Computed properties of Zr3Cu2Au2Pb2 (Amm2)

Zr3Cu2Au2Pb2 was built from Zr3Cu4Ge2 (P-62m) by replacing Ge by Pb, then replacing 50% of the Cu by Au in an ordered pattern.

PBEsol: plane-wave DFT (VASP), gave the structure
SCAN: meta-GGA DFT (VASP), at the PBEsol geometry

Computing times, on virtual CPUs of a shared server
Method | k-points | One run
PBEsol (VASP) | 6×6×8 | 3.1 min on 4 CPUs
SCAN (VASP) | 6×6×8 | 7.6 min on 16 CPUs
One run is the wall time to compute the 9-atom cell from scratch, at fixed geometry with those k-points, plus any analysis of its bands, orbitals and charges, which differs between methods.

The density of states is a broadened average over interpolated bands, and can be 20% or more from the value at the Fermi level itself.

The crystal is orthorhombic (Amm2). Its primitive cell in POSCAR format:
Zr3Cu2Au2Pb2
1.0
5.9124 3.4135 0
-5.9673 3.5086 0
0 0 4.1649
Cu Au Pb Zr
2 2 2 3
Direct
0.0181 0 0.5
0.2215 0 0
0.7721 0.7619 0
0.0102 0.2381 0
0.6449 0.3141 0
0.3308 0.6859 0
0.9897 0.5966 0.5
0.3931 0.4034 0.5
0.6197 0 0.5

Property | PBEsol | SCAN
Formation energy (eV/atom) | −0.219 | n/a
Volume per atom (Å³) | 19.03 | n/a
Density of states within 0.4 eV of E_F (states/eV per atom) | 0.49 | 0.43

It has no band gap in PBEsol, and the states at the Fermi level are mainly Zr d. The machine-learned potential SevenNet-l3i5 has no result, as it relaxes the crystal to another structure. The force field EAM has no result, as it relaxes the crystal to another structure.